In4Ga2Se9 (C2/m)

In4Ga2Se9 was built from In2Se3 (P-3m1) by replacing 33.3% of the In by Ga in an ordered pattern.

r2SCAN+D3(BJ): meta-GGA DFT (VASP), gave the structure
HSE06+D3(BJ): hybrid DFT (VASP), at the r2SCAN+D3(BJ) geometry
rev-vdW-DF2: plane-wave DFT (VASP), relaxed for itself

Computing times, on virtual CPUs of a shared Intel Xeon server
Method | k-points | One run
r2SCAN+D3(BJ) (VASP) | 6×6×4 | not given
r2SCAN+D3(BJ) (GPAW) | 6×6×4 | 14 min on 8 CPUs
rev-vdW-DF2 (VASP) | 6×6×4 | not given
HSE06+D3(BJ) (VASP) | 6×6×4 | not given
One run is the wall time to compute the 15-atom cell from scratch, at fixed geometry with those k-points, plus any analysis of its bands, orbitals and charges, which differs between methods. HSE06+D3(BJ) (VASP) takes its exact exchange from every second k-point along each axis.

A machine-learned potential finds that this structure, once disturbed, distorts and gains at least 29 meV per atom.

The crystal is monoclinic, C2/m (No. 12), with a = 6.744 Å, b = 11.766 Å, c = 9.701 Å, β = 90.3°. Its sites are Se 4g (0, 0.3239, 0), 2a (0, 0, 0), 4i (0.669, 0, 0.323), 8j (0.166, 0.1706, 0.337); Ga 4i (0.324, 0, 0.277); In 8j (0.340, 0.3314, 0.172). In has 6 Se at 2.70 to 2.83 Å; Ga has 3 Se at 2.35 to 2.37 Å.

Band gap (eV): r2SCAN+D3(BJ) gives 0.88, HSE06+D3(BJ) gives 1.28, rev-vdW-DF2 gives 0.15
Formation energy (eV/atom): r2SCAN+D3(BJ) gives −0.622, rev-vdW-DF2 gives −0.455
Volume per atom (Å³): r2SCAN+D3(BJ) gives 25.66, rev-vdW-DF2 gives 25.62
Harmonic-mean hole mass (m_e): r2SCAN+D3(BJ) gives 0.98

In r2SCAN+D3(BJ) the gap is direct in this ordered cell; the valence edge is mainly Se p; the conduction edge is mainly Se p and In s.